Relaxed structures: Hf3Ge3N8

In Hf3Ge3N8, every Ge atom was replaced by Si or Sn. Each began in the structure of Hf3Ge3N8, and the atoms and the lattice relaxed within its symmetry.

Hf3Si3N8 (R3), held on the lattice of Hf3Ge3N8, relaxed in PBEsol (VASP):
{"group": "R3", "cell": {"a": 9.975, "c": 6.423}, "sites": [["Hf", "9b", 0.1754, 0.732, 0.5904], ["N", "3a", 0, 0, 0.4311], ["N", "3a", 0, 0, 0.9488], ["N", "9b", 0.1247, 0.3516, 0.3215], ["N", "9b", 0.1459, 0.7932, 0.8882], ["Si", "9b", 0.1631, 0.4538, 0.0733]]}
